Relaxed structures: SnGe4

Shear strain was applied to SnGe4 between [100] and [001]. The strain is the decrease of the right angle between them, in hundredths of a radian. Indices refer to the conventional cell of the ordered crystal (I-4m2). On the cubic axes of the simpler crystal in which Ge and Sn aren't told apart, [001] is of the type <100> and [100] is of the type <110>. Only the atoms relaxed in the strained cells.

SnGe4 (I-4m2), +0.75% shear strain between [100] and [001], relaxed in PBE (VASP):
{"group": "Cm", "cell": {"a": 30.01, "b": 4.204, "c": 4.204, "beta": 97.62}, "sites": [["Ge", "2a", 0, 0.5, 0.5009], ["Ge", "2a", 0.0473, 0.5, 0.0468], ["Ge", "2a", 0.0946, 0, 0.0942], ["Ge", "2a", 0.1417, 0, 0.6398], ["Ge", "2a", 0.25, 0.5, 0.2486], ["Ge", "2a", 0.3583, 0, 0.8588], ["Ge", "2a", 0.4054, 0.5, 0.9063], ["Ge", "2a", 0.4527, 0.5, 0.4523], ["Sn", "2a", 0.196, 0.5, 0.6964], ["Sn", "2a", 0.3039, 0, 0.3061]]}

SnGe4 (I-4m2), +1.5% shear strain between [100] and [001], relaxed in PBE (VASP):
{"group": "Cm", "cell": {"a": 29.98, "b": 4.204, "c": 4.204, "beta": 97.2}, "sites": [["Ge", "2a", 0, 0.5, 0.5016], ["Ge", "2a", 0.0473, 0.5, 0.0461], ["Ge", "2a", 0.0946, 0, 0.0941], ["Ge", "2a", 0.1417, 0, 0.6383], ["Ge", "2a", 0.25, 0.5, 0.2473], ["Ge", "2a", 0.3583, 0, 0.8587], ["Ge", "2a", 0.4054, 0.5, 0.9074], ["Ge", "2a", 0.4527, 0.5, 0.4521], ["Sn", "2a", 0.196, 0.5, 0.6968], ["Sn", "2a", 0.3039, 0, 0.3077]]}

SnGe4 (I-4m2), +2.25% shear strain between [100] and [001], relaxed in PBE (VASP):
{"group": "Cm", "cell": {"a": 29.949, "b": 4.204, "c": 4.204, "beta": 96.78}, "sites": [["Ge", "2a", 0.0473, 0.5, 0.0454], ["Ge", "2a", 0.0946, 0, 0.0939], ["Ge", "2a", 0.1417, 0, 0.6368], ["Ge", "2a", 0.25, 0.5, 0.246], ["Ge", "2a", 0.3583, 0, 0.8586], ["Ge", "2a", 0.4054, 0.5, 0.9086], ["Ge", "2a", 0.4527, 0.5, 0.4519], ["Ge", "2a", 0.5, 0, 0.5022], ["Sn", "2a", 0.196, 0.5, 0.6973], ["Sn", "2a", 0.3039, 0, 0.3094]]}
